Crystal record: BaSrSi (Pnma)

The starting structure is a calculated one from the Alexandria database (agm003211418).

Method
We optimised the atoms and lattice with plane-wave HSE06, keeping the symmetry. We then ran r2SCAN+SOC and the hybrid HISS+SOC on the result. For comparison we relaxed it with r2SCAN.

Computing times, on virtual CPUs of a shared AMD EPYC server
Method | k-points | One run
HSE06 | 3×5×3 | 99 s on 2 CPUs
r2SCAN | 3×5×3 | 61 s on 1 CPU
r2SCAN+SOC | 3×5×3 | 71 s on 2 CPUs
HISS+SOC | 2×3×2 | 4.6 min on 4 CPUs
One run is the wall time to compute the 12-atom cell from scratch, at fixed geometry with those k-points, plus any analysis of its bands, orbitals and charges, which differs between methods. Semilocal runs correct the energies, forces and stresses of HISS+SOC for a coarse k-mesh, and a single run's time leaves them out.

HISS is a doubly range-separated hybrid on PBE, with exact exchange only at middle range.

Structure
The crystal is orthorhombic, Pnma (No. 62), with a = 8.591 Å, b = 5.251 Å, c = 9.622 Å. Its sites are Si 4c (0.267, 1/4, 0.103); Sr 4c (0.145, 1/4, 0.422); Ba 4c (0.026, 1/4, 0.825).

Properties
Property | Method and value
Band gap (eV) | HSE06 gives 0.35, r2SCAN gives 0.17, r2SCAN+SOC gives 0.17, HISS+SOC gives 0.50
Formation energy (eV/atom) | HSE06 gives −0.411, r2SCAN gives −0.478
Volume per atom (Å³) | HSE06 gives 36.17, r2SCAN gives 36.17
Harmonic-mean electron mass (m_e) | HISS+SOC gives 0.193
Harmonic-mean hole mass (m_e) | HISS+SOC gives 0.24

Stability
At 0 K, PBEsol in a DFT program finds no imaginary vibration at the zone centre.